Computed properties of PdCu4As (F-43m)

PdCu4As was built from PdCu4Sb (F-43m) by replacing Sb by As.

Method
r2SCAN: meta-GGA DFT (our DFT code), gave the structure
HSE06: hybrid DFT (our DFT code), relaxed for itself
RPA@r2SCAN: random-phase approximation (VASP), at the r2SCAN geometry
PET-OMAD-S: machine-learned potential, relaxed for itself

Computing times, on virtual CPUs of a shared AMD EPYC server
Method | k-points | One run
r2SCAN (our DFT code) | 9×9×9 | 33 s on 1 CPU
SCAN (VASP) | 9×9×9 | not given
r2SCAN-L (VASP) | 9×9×9 | not given
HSE06 (our DFT code) | 7×7×7 | 40 s on 4 CPUs
RPA@r2SCAN (VASP) | n/a | not given
PET-OMAD-S | n/a | under 1 s on 1 CPU
One run is the wall time to compute the 6-atom cell from scratch, at fixed geometry with those k-points, plus any analysis of its bands, orbitals and charges, which differs between methods. The RPA's time for a cell covers about twenty starts of its program, on the primitive cell and several k-meshes, which count as one run.

A machine-learned potential finds that this structure, once disturbed, distorts and gains at least 115 meV per atom. The RPA's numerical error is about 5 meV per atom in a crystal with a clear gap and 15 in one without, or at times three times that, so it doesn't resolve smaller differences. HSE06 tends to make a metal's bands too wide and its moments too large, so a GGA is often nearer to measurement. The density of states is a broadened average over interpolated bands, and can be 20% or more from the value at the Fermi level itself.

Structure
The crystal is cubic (F-43m). Its primitive cell in POSCAR format:
PdCu4As
1.0
3.4064 -2.4087 -2.4087
0 0 -4.8173
3.4064 2.4087 -2.4087
Cu Pd As
4 1 1
Direct
0.3747 0.8759 0.3747
0.3747 0.3747 0.8759
0.3747 0.3747 0.3747
0.8759 0.3747 0.3747
0 0 0
0.75 0.75 0.75

Properties
Property | r2SCAN | HSE06 | RPA@r2SCAN | PET-OMAD-S
Formation energy (eV/atom) | 0.085 | 0.016 | 0.036 | 0.040
Volume per atom (Å³) | 13.18 | 13.47 | n/a | 13.00
Density of states at E_F (states/eV per atom) | 0.41 | 0.36 | n/a | n/a
Highest phonon at Γ (cm⁻¹) | 353 | n/a | n/a | 358

It has no band gap in r2SCAN. It has none in HSE06 either.

Stability
At 0 K, r2SCAN finds it unstable, with imaginary vibration at the zone centre (down to 60i cm⁻¹). In r2SCAN it is unstable against its elements.